Relaxed structures: LaCr4Se8

In LaCr4Se8, one Cr atom in 8 (site 2 of 2) was replaced by V or Mn. All runs used one cell of 26 atoms, in which the atoms and the lattice relaxed.

LaCr4Se8 (R-3m), spin-polarized, relaxed in PBEsol:
{"group": "R-3m", "cell": {"a": 7.211, "c": 20.23}, "sites": [["Cr", "3b", 0, 0, 0.5], ["Cr", "9d", 0, 0.5, 0.5], ["La", "3a", 0, 0, 0], ["Se", "6c", 0, 0, 0.2351], ["Se", "18h", 0.0082, 0.5041, 0.2349]]}

V substituting for Cr (site 2 of 2) in LaCr4Se8 (R-3m), 1 in 8, spin-polarized, relaxed in PBEsol:
26
Lattice="-3.6252 6.1926 0.0191 3.6252 6.1926 0.0191 0 -4.1693 -13.5414" pbc="T T T"
Se -1.751 0.951 -11.584
Se 1.747 0.951 -11.584
Se -0.002 -2.097 -11.522
Se -0.002 4.117 -11.376
Cr -0.002 -0.061 -10.154
Cr -1.833 2.994 -10.133
Cr 1.828 2.994 -10.133
V -0.002 6.417 -10.083
Se -1.844 5.133 -8.788
Se 1.839 5.133 -8.788
Se -0.002 1.951 -8.747
Se -0.002 8.244 -8.564
La -0.002 4.106 -6.755
Se -0.002 -0.022 -4.798
Se -1.858 3.056 -4.774
Se 1.853 3.056 -4.774
Se -0.002 6.229 -4.767
Cr -0.002 2.05 -3.396
Cr -1.817 5.156 -3.387
Cr 1.813 5.156 -3.387
Cr -0.002 8.251 -3.381
Se -0.002 4.129 -2.006
Se -1.766 7.252 -1.995
Se 1.761 7.252 -1.995
Se -0.002 10.269 -1.986
La -0.002 0.016 -0.054

Mn substituting for Cr (site 2 of 2) in LaCr4Se8 (R-3m), 1 in 8, spin-polarized, relaxed in PBEsol:
{"group": "C2/m", "cell": {"a": 12.541, "b": 7.231, "c": 14.058, "beta": 106.96}, "sites": [["Cr", "2b", 0, 0.5, 0], ["Cr", "2c", 0, 0, 0.5], ["Cr", "2d", 0, 0.5, 0.5], ["Cr", "4e", 0.25, 0.25, 0], ["Cr", "4f", 0.25, 0.25, 0.5], ["La", "4i", 0.2475, 0.5, 0.7482], ["Mn", "2a", 0, 0, 0], ["Se", "4i", 0.129, 0, 0.3977], ["Se", "4i", 0.1292, 0.5, 0.8979], ["Se", "4i", 0.1315, 0, 0.8988], ["Se", "4i", 0.133, 0.5, 0.3974], ["Se", "8j", 0.1142, 0.2528, 0.1011], ["Se", "8j", 0.1149, 0.2436, 0.6023]]}
